Crystal record: La2AuZnSiGe (P-6m2)

This crystal was built from La2AuZnSi2 (P-6m2) by making a 1 + 1 superlattice of Si and Ge (0001) planes.

Method
Structure relaxed by r2SCAN in the program VASP. Relaxed separately: PBEsol (VASP), the machine-learned potential PET-MAD-S 1.6 and SOGGA (VASP).

Computing times, on virtual CPUs of a shared Intel Xeon server
Method | k-points | One run
r2SCAN (VASP) | 11×11×5 | 1.8 min on 12 CPUs
PBEsol (VASP) | 11×11×5 | 4.1 min on 1 CPU
SOGGA (VASP) | 11×11×5 | 4.6 min on 1 CPU
r2SCAN+D3(BJ) (VASP) | 11×11×5 | 7.2 min on 2 CPUs
PET-MAD-S 1.6 | n/a | under 1 s on 1 CPU
One run is the wall time to compute the 6-atom cell from scratch, at fixed geometry with those k-points, plus any analysis of its bands, orbitals and charges, which differs between methods.

SOGGA is a GGA for solids, which keeps the gradient expansion to second order. The density of states is a broadened average over interpolated bands, and can be 20% or more from the value at the Fermi level itself.

Structure
Hexagonal, P-6m2 (No. 187), with a = 4.306 Å, c = 8.744 Å
Ge 1d (1/3, 2/3, 1/2)
Si 1e (2/3, 1/3, 0)
Zn 1f (2/3, 1/3, 1/2)
La 2g (0, 0, 0.243)
Au 1c (1/3, 2/3, 0)

Stability
At 0 K, PET-MAD-S 1.6 finds it unstable, with imaginary vibration at the zone centre (down to 26i cm⁻¹).

Properties
Formation energy (eV/atom): r2SCAN gives −0.870, PBEsol gives −0.790, PET-MAD-S 1.6 gives −0.875, SOGGA gives −0.792
Volume per atom (Å³): r2SCAN gives 23.40, PBEsol gives 22.61, PET-MAD-S 1.6 gives 23.21, SOGGA gives 22.34
Bulk modulus (GPa): PET-MAD-S 1.6 gives 71
Density of states within 0.4 eV of E_F (states/eV per atom): r2SCAN gives 0.60, PBEsol gives 0.67, SOGGA gives 0.67

It has no band gap in r2SCAN. r2SCAN in the program GPAW has no result, as it didn't converge within the allowed steps. LDA in the program GPAW has no result, as it didn't converge within the allowed steps.